Relaxed structures: SrWO4

In SrWO4, one W atom in 4 was replaced by Si or Rh. All runs used one cell of 24 atoms, in which the atoms and the lattice relaxed.

SrWO4 (started in C2/c), relaxed in PBE0-1/3:
{"group": "I4_1/a", "origin": 2, "cell": {"a": 5.431, "c": 11.928}, "sites": [["O", "16f", 0.1389, 0.016, 0.2069], ["Sr", "4b", 0, 0.25, 0.625], ["W", "4a", 0, 0.25, 0.125]]}

Si substituting for W in SrWO4 (C2/c), 1 in 4, spin-polarized, relaxed in r2SCAN:
24
Lattice="-2.6924 2.6992 5.9889 -2.6924 2.6992 -5.9889 -5.3736 -5.3873 0" pbc="T T T"
O -4.079 0.735 -5.072
O -6.649 -0.683 -4.992
W -5.376 -2.691 -2.98
Sr -8.069 0.008 -2.969
Si -5.382 2.702 -2.936
O -4.587 1.556 -2.117
O -6.131 -1.408 -1.992
O -3.439 -1.422 -1.019
O -8.817 -1.316 -0.953
O -7.32 1.333 -0.953
O -1.94 1.427 -1.019
W -8.084 -2.665 -0.05
Sr -5.342 0.011 0
Sr -0.037 -0.005 0
O -3.993 1.97 0.916
O -6.796 -1.999 0.997
O -9.346 -0.728 2.006
O -6.792 0.745 2.006
O -3.933 -0.623 2.178
O -1.446 0.628 2.178
Sr -5.382 2.702 2.96
O -3.484 1.149 3.872
O -7.314 -1.275 3.997
W -5.361 -0.018 5.939

Si substituting for W in SrWO4 (C2/c), 1 in 4, spin-polarized, relaxed in PBEsol (doubtful: it relaxed to a cell whose proportions differ from the given one's by over 8%):
24
Lattice="-2.6708 2.7011 5.9418 -2.6708 2.7011 -5.9418 -5.312 -5.3726 0" pbc="T T T"
O -6.589 -0.695 -4.95
O -4.03 0.741 -5.023
Sr -7.99 0.022 -2.954
W -5.319 -2.679 -2.937
Si -5.334 2.708 -2.938
O -4.555 1.554 -2.081
O -6.089 -1.397 -1.952
O -3.407 -1.42 -1.032
O -8.753 -1.292 -0.953
O -7.227 1.336 -0.953
O -1.92 1.435 -1.032
W -8.004 -2.639 -0.057
W -7.977 2.684 -0.057
Sr -5.276 0.015 0.015
Sr -0.051 0 0.015
O -3.968 1.975 0.919
O -6.72 -1.962 0.991
O -9.257 -0.722 1.992
O -6.723 0.767 1.992
O -3.895 -0.647 2.134
O -1.431 0.662 2.134
Sr -5.334 2.708 2.937
O -3.442 1.162 3.861
O -7.22 -1.26 3.99

Si substituting for W in SrWO4 (C2/c), 1 in 4, spin-polarized, relaxed in r2SCAN+rVV10:
24
Lattice="-2.6787 2.6921 5.9457 -2.6787 2.6921 -5.9457 -5.3367 -5.3637 0" pbc="T T T"
O -6.614 -0.689 -4.953
O -4.062 0.743 -5.03
W -5.342 -2.677 -2.952
Sr -8.021 0.015 -2.951
Si -5.352 2.697 -2.91
O -4.552 1.558 -2.089
O -6.111 -1.4 -1.966
O -3.432 -1.416 -1.024
O -8.777 -1.298 -0.951
O -7.264 1.328 -0.951
O -1.915 1.427 -1.024
W -8.03 -2.643 -0.057
Sr -5.306 0.015 0.001
Sr -0.041 -0.004 0.001
O -3.964 1.959 0.916
O -6.748 -1.972 0.992
O -9.288 -0.729 1.987
O -6.753 0.76 1.987
O -3.911 -0.625 2.157
O -1.436 0.636 2.157
Sr -5.352 2.697 2.938
O -3.474 1.145 3.857
O -7.252 -1.261 3.979
W -5.332 -0.018 5.888

Si substituting for W in SrWO4 (C2/c), 1 in 4, spin-polarized, relaxed in HSE06:
24
Lattice="-2.7024 2.6905 6.0236 -2.7024 2.6905 -6.0236 -5.4313 -5.4076 0" pbc="T T T"
O -4.116 0.728 -5.117
O -6.685 -0.663 -5.023
Sr -8.127 -0.02 -2.977
Si -5.411 2.684 -2.862
O -4.604 1.53 -2.111
O -6.16 -1.429 -2.04
O -8.847 -1.363 -0.959
O -3.478 -1.415 -1.005
O -7.407 1.323 -0.959
O -1.94 1.402 -1.005
Sr -5.402 0.022 -0.052
W -2.715 2.69 -0.05
O -4.004 1.95 0.907
O -6.867 -2.067 1.001
O -9.418 -0.738 2.011
O -6.836 0.698 2.011
O -3.945 -0.627 2.228
O -1.473 0.613 2.228
W -8.127 -0.02 2.996
Sr -5.411 2.684 2.984
O -3.517 1.147 3.912
O -7.391 -1.301 3.984
W -5.405 -0.013 5.974
Sr -2.719 2.655 5.972

Si substituting for W in SrWO4 (C2/c), 1 in 4, spin-polarized, relaxed in PBE0-1/3:
24
Lattice="-2.6912 2.68 5.9938 -2.6912 2.68 -5.9938 -5.4279 -5.4055 0" pbc="T T T"
O -4.116 0.734 -5.08
O -6.662 -0.667 -4.999
Sr -8.108 -0.034 -2.965
Si -5.394 2.669 -2.776
O -4.589 1.51 -2.06
O -6.149 -1.439 -2.048
O -8.822 -1.386 -0.966
O -3.487 -1.415 -1.002
O -7.394 1.318 -0.966
O -1.918 1.393 -1.002
Sr -5.394 0.024 -0.085
W -2.706 2.667 -0.051
O -3.981 1.923 0.914
O -6.862 -2.082 0.995
O -9.402 -0.75 1.983
O -6.813 0.682 1.983
O -3.905 -0.658 2.222
O -1.5 0.635 2.222
W -8.108 -0.034 2.959
Sr -5.394 2.669 2.978
O -7.375 -1.309 3.946
O -3.507 1.147 3.934
W -5.391 -0.01 5.943
Sr -2.702 2.633 5.909

Rh substituting for W in SrWO4 (C2/c), 1 in 4, spin-polarized, relaxed in r2SCAN:
24
Lattice="-2.709 2.7083 6 -2.709 2.7083 -6 -5.4189 -5.4174 0" pbc="T T T"
O -6.706 -0.733 -5
O -4.126 0.769 -5.04
W -5.419 -2.709 -2.993
Sr -8.128 -0.001 -2.954
O -4.632 1.411 -2.058
O -6.176 -1.431 -2.003
O -8.878 -1.414 -0.954
O -3.462 -1.426 -1.006
O -7.377 1.413 -0.954
O -1.957 1.425 -1.006
W -2.712 -2.7 0.001
Sr -10.835 -0.002 0.001
Sr -5.421 0 0.001
W -2.706 2.7 0.001
O -6.84 -1.976 1
O -4.001 1.938 0.96
O -9.404 -0.755 2.013
O -4.004 -0.791 2.047
O -6.851 0.753 2.013
O -1.415 0.791 2.047
Rh -2.709 0 2.995
Sr -5.418 2.708 2.954
O -3.496 1.296 3.942
O -7.371 -1.279 3.997

Rh substituting for W in SrWO4 (C2/c), 1 in 4, spin-polarized, relaxed in PBEsol (doubtful: it relaxed to a cell whose proportions differ from the given one's by over 8%):
24
Lattice="-2.695 2.6955 5.9564 -2.695 2.6955 -5.9564 -5.3893 -5.3903 0" pbc="T T T"
O -6.675 -0.74 -4.953
O -4.096 0.775 -4.999
W -5.389 -2.695 -2.969
Sr -8.084 0.001 -2.931
O -6.154 -1.417 -1.978
O -4.588 1.409 -2.033
O -8.841 -1.396 -0.954
O -3.455 -1.416 -1.01
O -7.328 1.397 -0.954
O -1.934 1.416 -1.01
W -2.697 -2.688 -0.001
Sr -5.39 0.002 0.001
W -2.692 2.689 -0.001
Sr -5.389 5.389 0.001
O -6.798 -1.954 1.003
O -3.988 1.921 0.958
O -9.36 -0.759 1.99
O -3.979 -0.806 2.022
O -6.809 0.76 1.99
O -1.411 0.806 2.022
Sr -5.39 2.696 2.931
Rh -2.695 0 2.973
O -3.496 1.287 3.924
O -7.32 -1.278 3.979

Rh substituting for W in SrWO4 (C2/c), 1 in 4, spin-polarized, relaxed in r2SCAN+rVV10:
24
Lattice="-2.6957 2.6931 5.9514 -2.6957 2.6931 -5.9514 -5.3953 -5.3902 0" pbc="T T T"
O -6.678 -0.746 -4.951
O -4.108 0.778 -4.99
W -5.394 -2.696 -2.971
Sr -8.09 -0.003 -2.93
O -6.161 -1.426 -1.979
O -4.598 1.403 -2.033
O -8.851 -1.411 -0.954
O -3.458 -1.419 -1.006
O -7.329 1.405 -0.954
O -1.935 1.416 -1.006
W -2.702 -2.687 0.003
Sr -5.394 -0.001 0
W -2.692 2.685 0.003
Sr -5.39 5.385 0
O -6.807 -1.954 1.001
O -3.981 1.914 0.961
O -9.36 -0.768 1.987
O -3.983 -0.803 2.019
O -6.82 0.762 1.987
O -1.41 0.801 2.019
Sr -5.392 2.692 2.93
Rh -2.697 -0.001 2.969
O -3.491 1.288 3.918
O -7.323 -1.273 3.973

Rh substituting for W in SrWO4 (C2/c), 1 in 4, spin-polarized, relaxed in HSE06:
24
Lattice="-2.7152 2.7118 6.0378 -2.7152 2.7118 -6.0378 -5.4354 -5.4287 0" pbc="T T T"
O -4.134 0.75 -5.085
O -6.721 -0.723 -5.041
W -5.434 -2.716 -3.014
Sr -8.149 -0.004 -2.972
O -4.665 1.421 -2.09
O -6.173 -1.435 -2.028
O -3.455 -1.432 -0.996
O -1.978 1.429 -0.996
O -8.882 -1.418 -0.949
O -7.417 1.41 -0.949
W -2.72 -2.708 0.003
Sr -5.437 0.002 0
W -2.713 2.706 0.003
Sr -5.426 5.419 0
O -6.862 -1.996 0.997
O -4.014 1.959 0.953
O -9.431 -0.743 2.038
O -6.868 0.735 2.038
O -4.007 -0.775 2.075
O -1.426 0.772 2.075
Rh -2.716 -0.001 3.009
Sr -5.432 2.711 2.973
O -3.483 1.288 3.948
O -7.41 -1.285 4.009

Rh substituting for W in SrWO4 (C2/c), 1 in 4, spin-polarized, relaxed in PBE0-1/3:
24
Lattice="-2.7066 2.7075 6.0036 -2.7066 2.7075 -6.0036 -5.4118 -5.4136 0" pbc="T T T"
O -4.123 0.753 -5.056
O -6.693 -0.722 -5.011
W -5.412 -2.706 -2.993
Sr -8.119 0.001 -2.957
O -4.644 1.427 -2.076
O -6.157 -1.433 -2.012
O -3.447 -1.431 -0.994
O -1.966 1.431 -0.994
O -8.854 -1.412 -0.949
O -7.383 1.414 -0.949
W -2.709 -2.703 -0.001
Sr -5.416 0.005 0.001
W -2.704 2.703 -0.001
Sr -5.409 5.41 0.001
O -3.996 1.956 0.947
O -6.838 -1.983 0.992
O -9.391 -0.74 2.026
O -6.847 0.742 2.026
O -3.985 -0.77 2.065
O -1.428 0.771 2.065
Rh -2.706 0 2.997
Sr -5.413 2.708 2.956
O -3.475 1.281 3.927
O -7.374 -1.273 3.992
